Crystal record: V4Co2C (Fd-3m)

The starting structure is that of Mo4Fe2C (Fd-3m), with Mo replaced by V, and Fe replaced by Co.

VASP relaxed the atoms and the lattice in PBE, with PBE PAW potentials (C, V_pv, Co), a 520 eV cutoff, Gaussian smearing of 0.1 eV and 4×4×4 k-points along the computed cell's own vectors. The spins are collinear and spin–orbit coupling is left out, so no moment has an orbital part. An atom's moment is the part within a sphere round it, so the atoms' moments needn't add up to the cell's. In a test, a search of spin orders like the one below ended with antiparallel spins for three in four known antiferromagnets, and with parallel ones for seven in eight ferromagnets.

Computing times, on virtual CPUs of a shared server
Method | k-points | Work | Runs | Total CPU time
PBE (VASP) | 4×4×4 | 1 cell of 28 atoms, relaxed | 4 | 3.7 h
A total includes any relaxation, mostly from another method's geometry, and further runs for band edges, spin states, other properties or references, whose cells and meshes can differ.

The PBE formation energy is against the pure elements, each relaxed by the same method, and has no fitted corrections. In a test on known compounds, such values lay typically 0.05 eV per atom from measured enthalpies, and over 0.18 in one case of ten. It doesn't show whether the crystal is stable against other compounds.

Net spin moment of the 28-atom cell: PBE gives 7.01 μB
Formation energy: PBE gives −0.302 eV/atom
Volume: PBE gives 11.47 Å³ per atom

In PBE the state given has parallel spins, and no gap or one of under 0.1 eV. Its spins started with sizes of 2.5 μB on V and 2.5 μB on Co. The crystal was first relaxed from a start with parallel spins, and two other patterns of signs were then tried at that geometry. The first state is the one given. The nearest other had antiparallel spins that cancel, and lay 10 meV per atom of Co above it. An order that wasn't tried may lie lower. The relaxation kept the symmetry of the atoms and their starting spins. Any distortions of under 0.02 Å were then averaged out.

The crystal is cubic, Fd-3m (No. 227, origin choice 1), with a = 10.871 Å. These and the sites are of the conventional cell, and the computed one has 28 atoms.

Element | Site | Position | Spin moment in PBE (μB)
C | 16c | 0.1250, 0.1250, 0.1250 | −0.02
V | 16d | 0.1250, 0.1250, 0.6250 | 0.07
V | 48f | 0, 0, 0.1855 | 0.24
Co | 32e | 0.0838, 0.0838, 0.4162 | 0.45